Relaxed structures: GeC

In GeC, every C atom was replaced by Si or Sn. Each began in the structure of GeC, and the atoms and the lattice relaxed within its symmetry.

GeSi (Fm-3m), relaxed in r2SCAN (VASP):
{"group": "Fm-3m", "cell": {"a": 5.203}, "sites": [["Ge", "4a", 0, 0, 0], ["Si", "4b", 0, 0, 0.5]]}

GeSi (Fm-3m), relaxed in LDA (CP2K):
{"group": "Fm-3m", "cell": {"a": 5.144}, "sites": [["Ge", "4a", 0, 0, 0], ["Si", "4b", 0, 0, 0.5]]}

GeSn (Fm-3m), relaxed in r2SCAN (VASP):
{"group": "Fm-3m", "cell": {"a": 5.736}, "sites": [["Ge", "4a", 0, 0, 0], ["Sn", "4b", 0, 0, 0.5]]}

GeSn (Fm-3m), relaxed in PBEsol (VASP):
{"group": "Fm-3m", "cell": {"a": 5.703}, "sites": [["Ge", "4a", 0, 0, 0], ["Sn", "4b", 0, 0, 0.5]]}

GeSn (Fm-3m), relaxed in rSCAN (VASP):
{"group": "Fm-3m", "cell": {"a": 5.743}, "sites": [["Ge", "4a", 0, 0, 0], ["Sn", "4b", 0, 0, 0.5]]}
